Relaxed structures: YbAl2Ge2

The outermost plane of Al on both faces of a (0001) film of YbAl2Ge2 was replaced by Ga, Cd or In. The film has 10 atoms in its cell. They relaxed, at the in-plane lattice that an earlier step gave it.

A (0001) film of YbAl2Ge2, about 14 Å thick, relaxed in PBEsol (our DFT code):
10
Lattice="4.1737 0 0 -2.0869 3.6146 0 0 0 24.6057" pbc="T T F"
Al 2.087 1.205 6.669
Ge 0 2.41 7.068
Yb 0 0 8.942
Ge 2.087 1.205 10.618
Al 0 2.41 11.378
Al 2.087 1.205 13.227
Ge 0 2.41 13.987
Yb 0 0 15.664
Ge 2.087 1.205 17.538
Al 0 2.41 17.936

A (0001) film of YbAl2Ge2, about 14 Å thick, relaxed in r2SCAN (VASP):
10
Lattice="4.1737 0 0 -2.0869 3.6146 0 0 0 24.6057" pbc="T T F"
Al 2.087 1.205 6.416
Ge 0 2.41 6.854
Yb 0 0 8.811
Ge 2.087 1.205 10.586
Al 0 2.41 11.391
Al 2.087 1.205 13.215
Ge 0 2.41 14.02
Yb 0 0 15.795
Ge 2.087 1.205 17.751
Al 0 2.41 18.189

A (0001) film of YbAl2Ge2, about 14 Å thick, with Ga for the outermost Al, relaxed in PBEsol (our DFT code):
10
Lattice="4.1737 0 0 -2.0869 3.6146 0 0 0 24.2663" pbc="T T F"
Ga 2.087 1.205 6.495
Ge 0 2.41 6.875
Yb 0 0 8.773
Ge 2.087 1.205 10.45
Al 0 2.41 11.209
Al 2.087 1.205 13.057
Ge 0 2.41 13.817
Yb 0 0 15.494
Ge 2.087 1.205 17.391
Ga 0 2.41 17.771

A (0001) film of YbAl2Ge2, about 14 Å thick, with Ga for the outermost Al, relaxed in r2SCAN (VASP):
10
Lattice="4.1737 0 0 -2.0869 3.6146 0 0 0 24.2663" pbc="T T F"
Ga 2.087 1.205 6.318
Ge 0 2.41 6.707
Yb 0 0 8.65
Ge 2.087 1.205 10.419
Al 0 2.41 11.223
Al 2.087 1.205 13.044
Ge 0 2.41 13.848
Yb 0 0 15.616
Ge 2.087 1.205 17.56
Ga 0 2.41 17.948

A (0001) film of YbAl2Ge2, about 14 Å thick, with Cd for the outermost Al, relaxed in PBEsol (our DFT code):
10
Lattice="4.1737 0 0 -2.0869 3.6146 0 0 0 24.2663" pbc="T T F"
Cd 2.087 1.205 6.212
Ge 0 2.41 7.049
Yb 0 0 8.693
Ge 2.087 1.205 10.432
Al 0 2.41 11.199
Al 2.087 1.205 13.068
Ge 0 2.41 13.835
Yb 0 0 15.573
Ge 2.087 1.205 17.217
Cd 0 2.41 18.055

A (0001) film of YbAl2Ge2, about 14 Å thick, with Cd for the outermost Al, relaxed in r2SCAN (VASP):
10
Lattice="4.1737 0 0 -2.0869 3.6146 0 0 0 24.2663" pbc="T T F"
Cd 2.087 1.205 5.865
Ge 0 2.41 6.788
Yb 0 0 8.62
Ge 2.087 1.205 10.419
Al 0 2.41 11.213
Al 2.087 1.205 13.054
Ge 0 2.41 13.848
Yb 0 0 15.647
Ge 2.087 1.205 17.478
Cd 0 2.41 18.402

A (0001) film of YbAl2Ge2, about 14 Å thick, with In for the outermost Al, relaxed in PBEsol (our DFT code):
10
Lattice="4.1737 0 0 -2.0869 3.6146 0 0 0 24.2663" pbc="T T F"
In 2.087 1.205 6.144
Ge 0 2.41 7.031
Yb 0 0 8.777
Ge 2.087 1.205 10.445
Al 0 2.41 11.206
Al 2.087 1.205 13.06
Ge 0 2.41 13.822
Yb 0 0 15.489
Ge 2.087 1.205 17.235
In 0 2.41 18.122

A (0001) film of YbAl2Ge2, about 14 Å thick, with In for the outermost Al, relaxed in r2SCAN (VASP):
10
Lattice="4.1737 0 0 -2.0869 3.6146 0 0 0 24.2663" pbc="T T F"
In 2.087 1.205 6.052
Ge 0 2.41 6.834
Yb 0 0 8.665
Ge 2.087 1.205 10.422
Al 0 2.41 11.222
Al 2.087 1.205 13.044
Ge 0 2.41 13.844
Yb 0 0 15.601
Ge 2.087 1.205 17.432
In 0 2.41 18.215
